Computed properties of Mo2Co2Ni (I4/mmm)

The starting structure is that of Mo (Fm-3m), with 1/5 of the Mo replaced by Ni and 2/5 of the Mo replaced by Co in one ordered arrangement.

Method
Structure relaxed by PBEsol in a DFT program. Also run on that structure: r2SCAN. Relaxed separately: the machine-learned potential PET-OMat-S.

Computing times, on virtual CPUs of a shared Intel Xeon (Granite Rapids) server
Method | k-points | One run
PBEsol | 14×14×14 | 49 s on 16 CPUs
r2SCAN | 14×14×14 | 3.3 min on 2 CPUs
PET-OMat-S | n/a | under 1 s on 1 CPU
One run is the wall time to compute the 5-atom cell from scratch, at fixed geometry with those k-points, plus any analysis of its bands, orbitals and charges, which differs between methods.

The density of states is a broadened average over interpolated bands, and can be 20% or more from the value at the Fermi level itself. Bulk Mo2Co2Ni was computed with parallel spins. At its relaxed geometry under PBEsol, the lower of two antiparallel starts ends within 15 meV per magnetic atom, so the true order is left open.

Structure
data_Mo2Co2Ni
_symmetry_space_group_name_H-M 'I4/mmm'
_symmetry_Int_Tables_number 139
_cell_length_a 2.6
_cell_length_b 2.6
_cell_length_c 18.25
_cell_angle_alpha 90
_cell_angle_beta 90
_cell_angle_gamma 90
loop_
_atom_site_label
_atom_site_fract_x
_atom_site_fract_y
_atom_site_fract_z
Co1 0 0 0.4124
Ni1 0 0 0
Mo1 0 0 0.1872

Stability
At 0 K, PET-OMat-S finds no imaginary vibration in a supercell of 80 atoms. In PBEsol it is unstable against its elements.

Properties
Property | Method and value
Formation energy (eV/atom) | PBEsol gives 0.114, PET-OMat-S gives 0.125
Spin moment per atom (μB) | PBEsol gives 0.54, r2SCAN gives 0.68
Volume per atom (Å³) | PBEsol gives 12.33, PET-OMat-S gives 12.79
Bulk modulus (GPa) | PET-OMat-S gives 222
Density of states at E_F (states/eV per atom) | PBEsol gives 1.11, r2SCAN gives 0.83

It has no band gap in PBEsol, and the states at the Fermi level are mainly Co d, Mo d and Ni d. The force field EAM has no result, as it relaxes the parent to another structure.